Relaxed structures: Nb2TiMoC4

In Nb2TiMoC4, one Mo atom in 4 was replaced by Fe, Ag or Hf. All runs used one cell of 32 atoms, in which the atoms and the lattice relaxed.

Nb2TiMoC4 (I-4m2), relaxed in r2SCAN+rVV10:
{"group": "I-4m2", "cell": {"a": 4.409, "c": 8.795}, "sites": [["C", "4e", 0, 0, 0.2508], ["C", "4f", 0, 0.5, 0.504], ["Mo", "2a", 0, 0, 0], ["Nb", "2b", 0, 0, 0.5], ["Nb", "2c", 0, 0.5, 0.25], ["Ti", "2d", 0, 0.5, 0.75]]}

Fe substituting for Mo in Nb2TiMoC4 (I-4m2), 1 in 4, spin-polarized, relaxed in r2SCAN:
{"group": "I-42m", "cell": {"a": 6.24, "c": 17.622}, "sites": [["C", "4e", 0, 0, 0.1261], ["C", "4e", 0, 0, 0.3761], ["C", "8h", 0, 0.5, 0.1245], ["C", "8i", 0.2494, 0.2494, 0.9984], ["C", "8i", 0.2496, 0.2496, 0.2521], ["Fe", "2a", 0, 0, 0], ["Mo", "2b", 0, 0, 0.5], ["Mo", "4d", 0, 0.5, 0.25], ["Nb", "4c", 0, 0.5, 0], ["Nb", "4e", 0, 0, 0.2527], ["Nb", "8i", 0.2496, 0.2496, 0.1246], ["Ti", "8i", 0.2485, 0.2485, 0.876]]}

Fe substituting for Mo in Nb2TiMoC4 (I-4m2), 1 in 4, spin-polarized, relaxed in PBEsol:
{"group": "I-42m", "cell": {"a": 6.192, "c": 17.421}, "sites": [["C", "4e", 0, 0, 0.1225], ["C", "4e", 0, 0, 0.3758], ["C", "8h", 0, 0.5, 0.1248], ["C", "8i", 0.2472, 0.2472, 0.9983], ["C", "8i", 0.2497, 0.2497, 0.2521], ["Fe", "2a", 0, 0, 0], ["Mo", "2b", 0, 0, 0.5], ["Mo", "4d", 0, 0.5, 0.25], ["Nb", "4c", 0, 0.5, 0], ["Nb", "4e", 0, 0, 0.2518], ["Nb", "8i", 0.25, 0.25, 0.1244], ["Ti", "8i", 0.2488, 0.2488, 0.876]]}

Fe substituting for Mo in Nb2TiMoC4 (I-4m2), 1 in 4, spin-polarized, relaxed in r2SCAN+rVV10:
{"group": "I-42m", "cell": {"a": 6.23, "c": 17.592}, "sites": [["C", "4e", 0, 0, 0.126], ["C", "4e", 0, 0, 0.3761], ["C", "8h", 0, 0.5, 0.1245], ["C", "8i", 0.2493, 0.2493, 0.9983], ["C", "8i", 0.2497, 0.2497, 0.2521], ["Fe", "2a", 0, 0, 0], ["Mo", "2b", 0, 0, 0.5], ["Mo", "4d", 0, 0.5, 0.25], ["Nb", "4c", 0, 0.5, 0], ["Nb", "4e", 0, 0, 0.2526], ["Nb", "8i", 0.2496, 0.2496, 0.1246], ["Ti", "8i", 0.2485, 0.2485, 0.876]]}

Ag substituting for Mo in Nb2TiMoC4 (I-4m2), 1 in 4, relaxed in r2SCAN:
{"group": "I-42m", "cell": {"a": 6.274, "c": 17.723}, "sites": [["Ag", "2a", 0, 0, 0], ["C", "4e", 0, 0, 0.1319], ["C", "4e", 0, 0, 0.3763], ["C", "8h", 0, 0.5, 0.1243], ["C", "8i", 0.2396, 0.2396, 0.4983], ["C", "8i", 0.2496, 0.2496, 0.2519], ["Mo", "2b", 0, 0, 0.5], ["Mo", "4d", 0, 0.5, 0.25], ["Nb", "4c", 0, 0.5, 0], ["Nb", "4e", 0, 0, 0.2546], ["Nb", "8i", 0.2498, 0.2498, 0.1253], ["Ti", "8i", 0.2485, 0.2485, 0.8756]]}

Ag substituting for Mo in Nb2TiMoC4 (I-4m2), 1 in 4, relaxed in PBEsol:
{"group": "I-42m", "cell": {"a": 6.227, "c": 17.581}, "sites": [["Ag", "2a", 0, 0, 0], ["C", "4e", 0, 0, 0.1309], ["C", "4e", 0, 0, 0.3766], ["C", "8h", 0, 0.5, 0.1247], ["C", "8i", 0.2407, 0.2407, 0.4983], ["C", "8i", 0.2496, 0.2496, 0.252], ["Mo", "2b", 0, 0, 0.5], ["Mo", "4d", 0, 0.5, 0.25], ["Nb", "4c", 0, 0.5, 0], ["Nb", "4e", 0, 0, 0.2545], ["Nb", "8i", 0.2499, 0.2499, 0.1253], ["Ti", "8i", 0.249, 0.249, 0.8754]]}

Ag substituting for Mo in Nb2TiMoC4 (I-4m2), 1 in 4, relaxed in r2SCAN+rVV10:
{"group": "I-42m", "cell": {"a": 6.263, "c": 17.692}, "sites": [["Ag", "2a", 0, 0, 0], ["C", "4e", 0, 0, 0.1317], ["C", "4e", 0, 0, 0.3764], ["C", "8h", 0, 0.5, 0.1244], ["C", "8i", 0.2399, 0.2399, 0.4983], ["C", "8i", 0.2496, 0.2496, 0.252], ["Mo", "2b", 0, 0, 0.5], ["Mo", "4d", 0, 0.5, 0.25], ["Nb", "4c", 0, 0.5, 0], ["Nb", "4e", 0, 0, 0.2546], ["Nb", "8i", 0.2498, 0.2498, 0.1253], ["Ti", "8i", 0.2485, 0.2485, 0.8755]]}

Hf substituting for Mo in Nb2TiMoC4 (I-4m2), 1 in 4, relaxed in r2SCAN:
{"group": "I-42m", "cell": {"a": 6.27, "c": 17.699}, "sites": [["C", "4e", 0, 0, 0.1277], ["C", "4e", 0, 0, 0.3758], ["C", "8h", 0, 0.5, 0.1248], ["C", "8i", 0.2474, 0.2474, 0.4982], ["C", "8i", 0.2497, 0.2497, 0.2521], ["Hf", "2a", 0, 0, 0], ["Mo", "2b", 0, 0, 0.5], ["Mo", "4d", 0, 0.5, 0.25], ["Nb", "4c", 0, 0.5, 0], ["Nb", "4e", 0, 0, 0.2515], ["Nb", "8i", 0.2475, 0.2475, 0.6263], ["Ti", "8i", 0.2489, 0.2489, 0.3741]]}

Hf substituting for Mo in Nb2TiMoC4 (I-4m2), 1 in 4, relaxed in PBEsol:
{"group": "I-42m", "cell": {"a": 6.224, "c": 17.577}, "sites": [["C", "4e", 0, 0, 0.1277], ["C", "4e", 0, 0, 0.376], ["C", "8h", 0, 0.5, 0.1252], ["C", "8i", 0.2468, 0.2468, 0.4982], ["C", "8i", 0.2498, 0.2498, 0.2521], ["Hf", "2a", 0, 0, 0], ["Mo", "2b", 0, 0, 0.5], ["Mo", "4d", 0, 0.5, 0.25], ["Nb", "4c", 0, 0.5, 0], ["Nb", "4e", 0, 0, 0.2515], ["Nb", "8i", 0.2482, 0.2482, 0.6261], ["Ti", "8i", 0.2488, 0.2488, 0.3743]]}

Hf substituting for Mo in Nb2TiMoC4 (I-4m2), 1 in 4, relaxed in r2SCAN+rVV10:
{"group": "I-42m", "cell": {"a": 6.259, "c": 17.671}, "sites": [["C", "4e", 0, 0, 0.1277], ["C", "4e", 0, 0, 0.3758], ["C", "8h", 0, 0.5, 0.1249], ["C", "8i", 0.2474, 0.2474, 0.4982], ["C", "8i", 0.2497, 0.2497, 0.2522], ["Hf", "2a", 0, 0, 0], ["Mo", "2b", 0, 0, 0.5], ["Mo", "4d", 0, 0.5, 0.25], ["Nb", "4c", 0, 0.5, 0], ["Nb", "4e", 0, 0, 0.2515], ["Nb", "8i", 0.2476, 0.2476, 0.6263], ["Ti", "8i", 0.2489, 0.2489, 0.3742]]}
